Trigonal Mg2Cd2HgS5 from first principles

The starting structure is that of CdS (F-43m), with 2/5 of the Cd replaced by Mg and 1/5 of the Cd replaced by Hg in one ordered arrangement.

VASP relaxed the cell in PBEsol, with PBE PAW potentials (Mg, S, Cd, Hg), a 450 eV cutoff, Gaussian smearing of 0.02 eV. A copy was also relaxed with the machine-learned potential PET-MAD-S 1.6.

Computing times, on virtual CPUs of a shared server
Method | k-points | One run
PBEsol (VASP) | 7×7×7 | 5.9 min on 1 CPU
PET-MAD-S 1.6 | n/a | under 1 s on 1 CPU
One run is the wall time to compute the 10-atom cell from scratch, at fixed geometry with those k-points, plus any analysis of its bands, orbitals and charges, which differs between methods.

Spin-orbit coupling is left out of the properties listed below, though the crystal holds Hg. The formation energy's elemental references include the S8 molecule.

The crystal is trigonal (R3m). Its primitive cell in POSCAR format:
Mg2Cd2HgS5
1.0
4.0871 0 0
-2.0435 -3.5395 0
0 2.3597 -16.6083
Mg S Cd Hg
2 5 2 1
Direct
0.801 0.6019 0.4029
0.1984 0.3968 0.5953
0.0504 0.1008 0.1512
0.4533 0.9066 0.36
0.8501 0.7002 0.5504
0.2474 0.4949 0.7423
0.649 0.2979 0.9469
0.9997 0.9995 0.9992
0.5983 0.1967 0.795
0.4023 0.8046 0.207

Mg has 4 S at 2.44 to 2.47 Å; Cd has 4 S at 2.51 to 2.52 Å; Hg has 4 S at 2.53 to 2.54 Å.

Property | PBEsol | PET-MAD-S 1.6
Band gap (eV) | 0.87 | n/a
Formation energy (eV/atom) | −0.843 | −1.041
Volume per atom (Å³) | 24.03 | 24.46
Bulk modulus (GPa) | 60 | 58
Harmonic-mean electron mass (m_e) | 0.134 | n/a
Harmonic-mean hole mass (m_e) | 0.34 | n/a
Shear modulus (GPa) | 17 | 16

In PBEsol the gap is direct; the valence edge is mainly S p. Local-orbital PBE+D3 in the program SIESTA disagrees on the band gap, giving 1.17 eV.

At 0 K, PBEsol finds no imaginary vibration at the zone centre.